Relaxed structures: GeTe

Hydrostatic pressure was applied to GeTe. The atoms and the lattice relaxed at each pressure.

GeTe (R3m), at 0.5 GPa, relaxed in PBE (GPAW):
{"group": "R3m", "cell": {"a": 4.208, "c": 10.78}, "sites": [["Ge", "3a", 0, 0, 0.9957], ["Te", "3a", 0, 0, 0.5253]]}

GeTe (R3m), at 0.5 GPa, relaxed in SCAN (VASP):
{"group": "R3m", "cell": {"a": 4.163, "c": 10.514}, "sites": [["Ge", "3a", 0, 0, 0.9978], ["Te", "3a", 0, 0, 0.5232]]}

GeTe (R3m), at 1 GPa, relaxed in SCAN (VASP):
{"group": "R3m", "cell": {"a": 4.15, "c": 10.453}, "sites": [["Ge", "3a", 0, 0, 0.0016], ["Te", "3a", 0, 0, 0.4774]]}

GeTe (R3m), at 2 GPa, relaxed in SCAN (VASP):
{"group": "R3m", "cell": {"a": 4.129, "c": 10.333}, "sites": [["Ge", "3a", 0, 0, 0], ["Te", "3a", 0, 0, 0.479]]}
